MgIn5O8 (F-43m)

MgIn5O8 was derived from MgGa5O8 (F-43m) by replacing Ga by In.

Method
The geometry is from r2SCAN (VASP, 520 eV cutoff) under symmetry constraints. Values from PBEsol (VASP) and the machine-learned potential SevenNet-0 follow a separate relaxation.

Computing times, on virtual CPUs of a shared Intel Xeon server
Method | k-points | One run
r2SCAN (VASP) | 7×7×7 | 3.2 min on 2 CPUs
PBEsol (VASP) | 7×7×7 | 2.9 min on 1 CPU
r2SCAN+D3(BJ) (VASP) | 7×7×7 | 5.6 min on 2 CPUs
HSE06 (VASP) | 6×6×6 | 32 min on 16 CPUs
SevenNet-0 | n/a | under 1 s on 1 CPU
One run is the wall time to compute the 14-atom cell from scratch, at fixed geometry with those k-points, plus any analysis of its bands, orbitals and charges, which differs between methods. HSE06 (VASP) takes its exact exchange from every second k-point along each axis.

Optical values are for the mean permittivity over polarisations, from direct transitions, broadened by 0.1 eV or more, and lack excitons, local fields and phonons. They have a k-mesh of their own (10×10×10), which can leave them a few per cent off. Free electrons have Gaussian fillings of 0.2 eV here, and an assumed damping of 0.1 eV. In tests on transparent crystals, the index at 589 nm was typically 11% too high in PBEsol and 6% too high in r2SCAN. In tests on known metals, the reflectance of orange or red light was typically 5 points off, but up to 30 in coloured ones such as copper and gold. In tests on known crystals, the index and extinction at 193 nm were typically 0.1 off, and at times 0.6. The density of states is a broadened average over interpolated bands, and can be 20% or more from the value at the Fermi level itself.

Structure
{"space_group": "F-43m (No. 216)", "abc_angstrom": [9.128, 9.128, 9.128], "angles": [90, 90, 90], "sites": [["O", "16e", 0.1146, 0.1146, 0.3854], ["O", "16e", 0.1314, 0.1314, 0.8686], ["Mg", "4a", 0, 0, 0], ["In", "4c", 0.25, 0.25, 0.25], ["In", "16e", 0.1264, 0.1264, 0.6264]]}

Stability
At 0 K, SevenNet-0 finds no imaginary vibration at the zone centre.

Properties
Property | r2SCAN | PBEsol | SevenNet-0
Formation energy (eV/atom) | −1.919 | −1.749 | −1.690
Volume per atom (Å³) | 13.58 | 13.55 | 14.08
Reflectance at 589 nm (%) | 1.8 | 2.9 | n/a
Refractive index at 589 nm | 1.14 | 1.36 | n/a
Extinction coefficient at 193 nm | 0.56 | 0.94 | n/a
Bulk modulus (GPa) | n/a | n/a | 131
Density of states within 0.4 eV of E_F (states/eV per atom) | 0.08 | 0.08 | n/a

It has no band gap in r2SCAN, and the states at the Fermi level are mainly O p and In s. It has none in HSE06 either.